Crystal record: EuAg2GeSi (I4mm)

EuAg2GeSi was modelled from SrAg2GeSi (I4mm) by replacing Sr by Eu.

Method
PBEsol: plane-wave DFT (VASP), gave the structure
PBEsol+SOC: plane-wave DFT (VASP), at the PBEsol geometry
PET-OMat-S: machine-learned potential, relaxed for itself

Computing times, on virtual CPUs of a shared AMD EPYC server
Method | k-points | One run
PBEsol (VASP) | 9×9×9 | 3.1 min on 6 CPUs
PBEsol+SOC (VASP) | 9×9×9 | 20 min on 12 CPUs
r2SCAN (VASP) | 9×9×9 | 3.3 min on 8 CPUs
MS-PBEl (VASP) | 9×9×9 | 12 min on 16 CPUs
PET-OMat-S | n/a | under 1 s on 1 CPU
One run is the wall time to compute the 5-atom cell from scratch, at fixed geometry with those k-points, plus any analysis of its bands, orbitals and charges, which differs between methods.

PBEsol: Without U the 4f levels lie too near the Fermi level. PBEsol+SOC: Without U the 4f levels lie too near the Fermi level; the spins' axis needn't be the easy one; such a functional's orbital moments tend to be too small, by 30 to 50% in metallic Fe and Co and several times over in CoO; the orbital moments and any gap depend on which of an open shell's states the run finds, which needn't be the lowest. Bulk EuAg2GeSi was computed with parallel spins. At its relaxed geometry under PBEsol, one antiparallel start ends within 15 meV per magnetic atom, so the true order is left open.

Structure
data_EuAg2GeSi
_symmetry_space_group_name_H-M 'I4mm'
_symmetry_Int_Tables_number 107
_cell_length_a 4.252
_cell_length_b 4.252
_cell_length_c 10.64
_cell_angle_alpha 90
_cell_angle_beta 90
_cell_angle_gamma 90
loop_
_atom_site_label
_atom_site_fract_x
_atom_site_fract_y
_atom_site_fract_z
Si1 0 0 0.3856
Ge1 0 0 0.6073
Eu1 0 0 0.9997
Ag1 0 0.5 0.2537

Properties
Formation energy (eV/atom): PBEsol gives −0.442, PET-OMat-S gives −0.374
Spin moment per atom (μB): PBEsol gives 1.35, PBEsol+SOC gives 1.34
Volume per atom (Å³): PBEsol gives 19.24, PET-OMat-S gives 20.44
Bulk modulus (GPa): PET-OMat-S gives 69

It has no band gap in PBEsol, and the states at the Fermi level are mainly Eu f.

Stability
At 0 K, PET-OMat-S finds no imaginary vibration in a supercell of 40 atoms.